Relaxed structures: ZrV3Mo2N6

The amount of Cr in ZrV3Mo2N6 was varied, by putting it in place of one Mo atom (site 1 of 2) in cells of 36 and 24 atoms. In each cell the atoms and the lattice relaxed.

ZrV3Mo2N6 (P3m1), relaxed in HSEsol:
{"group": "P3m1", "cell": {"a": 2.795, "c": 16.417}, "sites": [["Mo", "1a", 0, 0, 0.3338], ["Mo", "1a", 0, 0, 0.5047], ["N", "1b", "1/3", "2/3", 0.0962], ["N", "1b", "1/3", "2/3", 0.4191], ["N", "1b", "1/3", "2/3", 0.7466], ["N", "1c", "2/3", "1/3", 0.2465], ["N", "1c", "2/3", "1/3", 0.5924], ["N", "1c", "2/3", "1/3", 0.8994], ["V", "1a", 0, 0, 0.1692], ["V", "1a", 0, 0, 0.6686], ["V", "1a", 0, 0, 0.8262], ["Zr", "1a", 0, 0, 0.9972]]}

ZrV3Mo2N6 (P3m1), relaxed in HSE06:
{"group": "P3m1", "cell": {"a": 2.814, "c": 16.488}, "sites": [["Mo", "1a", 0, 0, 0.3338], ["Mo", "1a", 0, 0, 0.5047], ["N", "1b", "1/3", "2/3", 0.0961], ["N", "1b", "1/3", "2/3", 0.419], ["N", "1b", "1/3", "2/3", 0.7467], ["N", "1c", "2/3", "1/3", 0.2465], ["N", "1c", "2/3", "1/3", 0.5922], ["N", "1c", "2/3", "1/3", 0.8996], ["V", "1a", 0, 0, 0.1692], ["V", "1a", 0, 0, 0.6686], ["V", "1a", 0, 0, 0.8263], ["Zr", "1a", 0, 0, 0.9973]]}

Cr substituting for Mo (site 1 of 2) in ZrV3Mo2N6 (P3m1), 16.7% Cr, relaxed in r2SCAN:
{"group": "P31m", "cell": {"a": 4.912, "c": 16.454}, "sites": [["Cr", "1a", 0, 0, 0.5041], ["Mo", "1a", 0, 0, 0.3364], ["Mo", "2b", "1/3", "2/3", 0.3354], ["Mo", "2b", "1/3", "2/3", 0.5051], ["N", "3c", 0, 0.3269, 0.59], ["N", "3c", 0, 0.3332, 0.898], ["N", "3c", 0, 0.3341, 0.2484], ["N", "3c", 0, 0.6667, 0.0967], ["N", "3c", 0, 0.6667, 0.7447], ["N", "3c", 0, 0.6738, 0.4231], ["V", "1a", 0, 0, 0.1703], ["V", "1a", 0, 0, 0.6652], ["V", "1a", 0, 0, 0.8247], ["V", "2b", "1/3", "2/3", 0.17], ["V", "2b", "1/3", "2/3", 0.6672], ["V", "2b", "1/3", "2/3", 0.8247], ["Zr", "1a", 0, 0, 0.9972], ["Zr", "2b", "1/3", "2/3", 0.9971]]}

Cr substituting for Mo (site 1 of 2) in ZrV3Mo2N6 (P3m1), 16.7% Cr, relaxed in PBEsol:
{"group": "P31m", "cell": {"a": 4.867, "c": 16.429}, "sites": [["Cr", "1a", 0, 0, 0.4962], ["Mo", "1a", 0, 0, 0.6638], ["Mo", "2b", "1/3", "2/3", 0.4951], ["Mo", "2b", "1/3", "2/3", 0.6646], ["N", "3c", 0, 0.326, 0.5772], ["N", "3c", 0, 0.3333, 0.9037], ["N", "3c", 0, 0.3335, 0.2554], ["N", "3c", 0, 0.6658, 0.7507], ["N", "3c", 0, 0.6668, 0.1011], ["N", "3c", 0, 0.6731, 0.4108], ["V", "1a", 0, 0, 0.175], ["V", "1a", 0, 0, 0.3346], ["V", "1a", 0, 0, 0.8298], ["V", "2b", "1/3", "2/3", 0.1749], ["V", "2b", "1/3", "2/3", 0.333], ["V", "2b", "1/3", "2/3", 0.83], ["Zr", "1a", 0, 0, 0.0027], ["Zr", "2b", "1/3", "2/3", 0.0028]]}

Cr substituting for Mo (site 1 of 2) in ZrV3Mo2N6 (P3m1), 16.7% Cr, relaxed in HSEsol:
{"group": "P31m", "cell": {"a": 4.828, "c": 16.329}, "sites": [["Cr", "1a", 0, 0, 0.504], ["Mo", "1a", 0, 0, 0.3366], ["Mo", "2b", "1/3", "2/3", 0.3358], ["Mo", "2b", "1/3", "2/3", 0.5048], ["N", "3c", 0, 0.3268, 0.5896], ["N", "3c", 0, 0.3333, 0.8985], ["N", "3c", 0, 0.3341, 0.2484], ["N", "3c", 0, 0.6666, 0.0971], ["N", "3c", 0, 0.6669, 0.7447], ["N", "3c", 0, 0.6726, 0.4224], ["V", "1a", 0, 0, 0.1705], ["V", "1a", 0, 0, 0.665], ["V", "1a", 0, 0, 0.8248], ["V", "2b", "1/3", "2/3", 0.1703], ["V", "2b", "1/3", "2/3", 0.6668], ["V", "2b", "1/3", "2/3", 0.8249], ["Zr", "1a", 0, 0, 0.9973], ["Zr", "2b", "1/3", "2/3", 0.9972]]}

Cr substituting for Mo (site 1 of 2) in ZrV3Mo2N6 (P3m1), 16.7% Cr, relaxed in HSE06:
{"group": "P31m", "cell": {"a": 4.862, "c": 16.402}, "sites": [["Cr", "1a", 0, 0, 0.496], ["Mo", "1a", 0, 0, 0.6633], ["Mo", "2b", "1/3", "2/3", 0.4952], ["Mo", "2b", "1/3", "2/3", 0.6643], ["N", "3c", 0, 0.3279, 0.5778], ["N", "3c", 0, 0.3331, 0.2552], ["N", "3c", 0, 0.3335, 0.903], ["N", "3c", 0, 0.6659, 0.7516], ["N", "3c", 0, 0.6667, 0.1014], ["N", "3c", 0, 0.6729, 0.4104], ["V", "1a", 0, 0, 0.1751], ["V", "1a", 0, 0, 0.335], ["V", "1a", 0, 0, 0.8295], ["V", "2b", "1/3", "2/3", 0.175], ["V", "2b", "1/3", "2/3", 0.3332], ["V", "2b", "1/3", "2/3", 0.8297], ["Zr", "1a", 0, 0, 0.0026], ["Zr", "2b", "1/3", "2/3", 0.0027]]}

Cr substituting for Mo (site 1 of 2) in ZrV3Mo2N6 (P3m1), 25% Cr, relaxed in r2SCAN:
24
Lattice="1.4155 -2.4517 0 -2.831 0 0 0 0 -32.8143" pbc="T T T"
N 0 -1.634 -31.224
V 0 0 -30.017
N -1.416 -0.817 -28.698
V 0 0 -27.411
N 0 -1.634 -26.152
Mo 0 0 -24.693
N -1.416 -0.817 -23.275
Mo 0 0 -21.848
N 0 -1.634 -20.403
V 0 0 -19.119
N -1.416 -0.817 -17.912
Zr 0 0 -16.268
N 0 -1.634 -14.632
V 0 0 -13.425
N -1.416 -0.817 -12.112
V 0 0 -10.817
N 0 -1.634 -9.567
Cr 0 0 -8.277
N -1.416 -0.817 -7.072
Mo 0 0 -5.625
N 0 -1.634 -4.188
V 0 0 -2.894
N -1.416 -0.817 -1.689
Zr 0 0 -0.044

Cr substituting for Mo (site 1 of 2) in ZrV3Mo2N6 (P3m1), 25% Cr, relaxed in PBEsol:
24
Lattice="1.4028 -2.4297 0 -2.8056 0 0 0 0 -32.7546" pbc="T T T"
N 0 -1.62 -31.177
V 0 0 -29.964
N -1.403 -0.81 -28.64
V 0 0 -27.357
N 0 -1.62 -26.087
Mo 0 0 -24.644
N -1.403 -0.81 -23.232
Mo 0 0 -21.81
N 0 -1.62 -20.384
V 0 0 -19.086
N -1.403 -0.81 -17.874
Zr 0 0 -16.243
N 0 -1.62 -14.623
V 0 0 -13.409
N -1.403 -0.81 -12.091
V 0 0 -10.8
N 0 -1.62 -9.539
Cr 0 0 -8.256
N -1.403 -0.81 -7.054
Mo 0 0 -5.61
N 0 -1.62 -4.194
V 0 0 -2.885
N -1.403 -0.81 -1.674
Zr 0 0 -0.043

Cr substituting for Mo (site 1 of 2) in ZrV3Mo2N6 (P3m1), 25% Cr, relaxed in HSEsol:
24
Lattice="1.3911 -2.4094 0 -2.7821 0 0 0 0 -32.5667" pbc="T T T"
N 0 -1.606 -30.995
V 0 0 -29.792
N -1.391 -0.803 -28.48
V 0 0 -27.2
N 0 -1.606 -25.946
Mo 0 0 -24.503
N -1.391 -0.803 -23.094
Mo 0 0 -21.688
N 0 -1.606 -20.253
V 0 0 -18.982
N -1.391 -0.803 -17.783
Zr 0 0 -16.151
N 0 -1.606 -14.537
V 0 0 -13.334
N -1.391 -0.803 -12.024
V 0 0 -10.737
N 0 -1.606 -9.497
Cr 0 0 -8.212
N -1.391 -0.803 -6.994
Mo 0 0 -5.582
N 0 -1.606 -4.148
V 0 0 -2.87
N -1.391 -0.803 -1.673
Zr 0 0 -0.041

Cr substituting for Mo (site 1 of 2) in ZrV3Mo2N6 (P3m1), 25% Cr, relaxed in HSE06:
24
Lattice="1.4013 -2.427 0 -2.8025 0 0 0 0 -32.7156" pbc="T T T"
N 0 -1.618 -31.138
V 0 0 -29.929
N -1.401 -0.809 -28.611
V 0 0 -27.324
N 0 -1.618 -26.062
Mo 0 0 -24.615
N -1.401 -0.809 -23.198
Mo 0 0 -21.789
N 0 -1.618 -20.346
V 0 0 -19.07
N -1.401 -0.809 -17.864
Zr 0 0 -16.227
N 0 -1.618 -14.608
V 0 0 -13.399
N -1.401 -0.809 -12.083
V 0 0 -10.789
N 0 -1.618 -9.545
Cr 0 0 -8.249
N -1.401 -0.809 -7.018
Mo 0 0 -5.606
N 0 -1.618 -4.163
V 0 0 -2.88
N -1.401 -0.809 -1.677
Zr 0 0 -0.04
